Relaxed structures: Ti2NbPd8

In Ti2NbPd8, one Pd atom in 24 (site 1 of 4) was replaced by Cu or Au. All runs used one cell of 33 atoms, in which the atoms and the lattice relaxed.

Ti2NbPd8 (P-1), relaxed in r2SCAN:
{"group": "P-1", "cell": {"a": 3.961, "b": 6.387, "c": 7.265, "alpha": 71.41, "beta": 74.19, "gamma": 90.0}, "sites": [["Nb", "1a", 0, 0, 0], ["Pd", "2i", 0.1053, 0.4529, 0.7894], ["Pd", "2i", 0.1787, 0.9138, 0.6425], ["Pd", "2i", 0.3549, 0.8035, 0.2901], ["Pd", "2i", 0.4599, 0.2687, 0.08], ["Ti", "2i", 0.2827, 0.3406, 0.4347]]}

Ti2NbPd8 (P-1), relaxed in PBEsol:
{"group": "P-1", "cell": {"a": 3.918, "b": 6.323, "c": 7.23, "alpha": 71.95, "beta": 74.28, "gamma": 89.99}, "sites": [["Nb", "1a", 0, 0, 0], ["Pd", "2i", 0.1035, 0.4526, 0.7928], ["Pd", "2i", 0.1792, 0.9126, 0.6414], ["Pd", "2i", 0.3562, 0.8055, 0.2876], ["Pd", "2i", 0.4592, 0.2695, 0.0816], ["Ti", "2i", 0.2816, 0.3412, 0.4368]]}

Cu substituting for Pd (site 1 of 4) in Ti2NbPd8 (P-1), 1 in 24, relaxed in r2SCAN:
33
Lattice="-2.0939 -3.9488 6.0139 4.9018 1.9724 6.0098 -6.9954 5.9209 0.0014" pbc="T T T"
Pd -5.382 4.031 1.241
Pd -1.111 1.937 1.62
Ti -3.758 1.97 2.045
Cu 0.361 -0.002 2.716
Pd -2.607 -0.003 3.289
Pd -2.598 3.934 3.294
Ti 1.664 1.959 3.96
Ti -5.32 3.954 3.963
Pd -0.964 -1.971 4.398
Pd -0.959 1.963 4.389
Pd -3.702 1.974 4.84
Pd -3.705 5.92 4.823
Pd 0.593 -0.013 5.435
Pd -6.393 1.975 5.492
Pd 0.582 3.958 5.5
Nb -2.09 -0.015 6.018
Nb -2.089 3.958 6.016
Pd -4.773 -0.009 6.54
Pd 2.207 1.968 6.52
Pd -4.775 3.958 6.537
Pd -0.481 -2.052 7.244
Pd -0.481 1.966 7.177
Pd -3.213 1.974 7.633
Pd -3.203 5.954 7.631
Ti 1.135 0.002 8.044
Ti -5.817 1.971 8.076
Pd -1.563 -0.012 8.73
Pd -1.561 3.955 8.726
Pd -4.695 3.959 9.303
Ti -0.429 1.976 9.971
Pd -3.057 1.976 10.418
Pd 1.183 -0.005 10.833
Nb -4.187 3.947 12.003

Cu substituting for Pd (site 1 of 4) in Ti2NbPd8 (P-1), 1 in 24, relaxed in PBEsol:
33
Lattice="-2.0523 -3.9073 5.964 4.9126 1.9517 5.9977 -6.9645 5.8586 -0.0363" pbc="T T T"
Pd -5.364 3.978 1.183
Pd -1.11 1.918 1.609
Ti -3.745 1.95 2.015
Cu 0.367 -0.001 2.702
Pd -2.562 -0.003 3.258
Pd -2.55 3.894 3.26
Ti 1.691 1.941 3.94
Ti -5.262 3.912 3.903
Pd -0.924 -1.95 4.36
Pd -0.922 1.942 4.353
Pd -3.648 1.955 4.8
Pd -3.649 5.858 4.785
Pd 0.628 -0.011 5.402
Pd -6.328 1.955 5.417
Pd 0.621 3.915 5.459
Nb -2.049 -0.013 5.969
Nb -2.047 3.915 5.966
Pd -4.726 -0.008 6.479
Pd 2.225 1.947 6.5
Pd -4.728 3.916 6.476
Pd -0.452 1.946 7.118
Pd -0.453 -2.022 7.175
Pd -3.169 1.954 7.57
Pd -3.16 5.89 7.57
Ti 1.159 0 8.003
Ti -5.765 1.952 7.995
Pd -1.531 -0.011 8.664
Pd -1.528 3.913 8.661
Pd -4.604 3.916 9.22
Ti -0.357 1.954 9.902
Pd -2.975 1.954 10.329
Pd 1.251 -0.006 10.785
Nb -4.104 3.904 11.904

Au substituting for Pd (site 1 of 4) in Ti2NbPd8 (P-1), 1 in 24, relaxed in r2SCAN:
33
Lattice="-2.0936 -3.9665 6.0424 4.9034 1.9813 6.0394 -6.9972 5.9482 0.0006" pbc="T T T"
Pd -5.386 3.963 1.184
Pd -1.134 1.999 1.613
Ti -3.758 1.983 2.053
Au 0.454 -0.002 2.739
Pd -2.619 0.004 3.307
Pd -2.619 3.958 3.307
Ti 1.688 2.012 4.008
Ti -5.31 3.927 4.009
Pd -0.969 -1.995 4.425
Pd -0.965 1.994 4.428
Pd -3.702 1.975 4.862
Pd -3.703 5.944 4.858
Pd 0.597 -0.004 5.531
Pd -6.407 1.975 5.524
Pd 0.594 3.975 5.519
Nb -2.093 3.961 6.039
Nb -2.091 0.002 6.053
Pd -4.778 0.004 6.563
Pd 2.222 1.987 6.562
Pd -4.776 3.953 6.563
Pd -0.476 -1.986 7.225
Pd -0.477 1.986 7.221
Pd -3.214 1.978 7.666
Pd -3.235 5.934 7.653
Ti 1.142 0.005 8.093
Ti -5.828 1.973 8.104
Pd -1.561 0.001 8.778
Pd -1.572 3.964 8.776
Pd -4.72 3.966 9.34
Ti -0.433 1.988 10.019
Pd -3.063 1.98 10.456
Pd 1.199 0.008 10.893
Nb -4.193 3.963 12.029

Au substituting for Pd (site 1 of 4) in Ti2NbPd8 (P-1), 1 in 24, relaxed in PBEsol:
33
Lattice="-2.0506 -3.9232 5.9908 4.9184 1.9599 6.028 -6.969 5.883 -0.0394" pbc="T T T"
Pd -5.369 3.919 1.133
Pd -1.132 1.976 1.601
Ti -3.746 1.961 2.022
Au 0.452 -0.002 2.723
Pd -2.57 0.003 3.273
Pd -2.567 3.915 3.272
Ti -5.252 3.886 3.947
Ti 1.718 1.989 3.987
Pd -0.928 -1.972 4.386
Pd -0.925 1.971 4.388
Pd -3.649 1.955 4.82
Pd -3.649 5.879 4.815
Pd -6.341 1.954 5.444
Pd 0.635 -0.003 5.491
Pd 0.633 3.93 5.479
Nb -2.048 0.002 6
Nb -2.05 3.918 5.988
Pd -4.731 0.004 6.501
Pd 2.241 1.964 6.54
Pd -4.73 3.911 6.501
Pd -0.446 -1.963 7.162
Pd -0.445 1.964 7.161
Pd -3.168 1.957 7.601
Pd -3.188 5.87 7.588
Ti -5.774 1.953 8.021
Ti 1.169 0.004 8.051
Pd -1.527 0 8.71
Pd -1.536 3.921 8.708
Pd -4.623 3.922 9.255
Ti -0.359 1.965 9.948
Pd -2.979 1.958 10.366
Pd 1.269 0.007 10.842
Nb -4.107 3.919 11.93
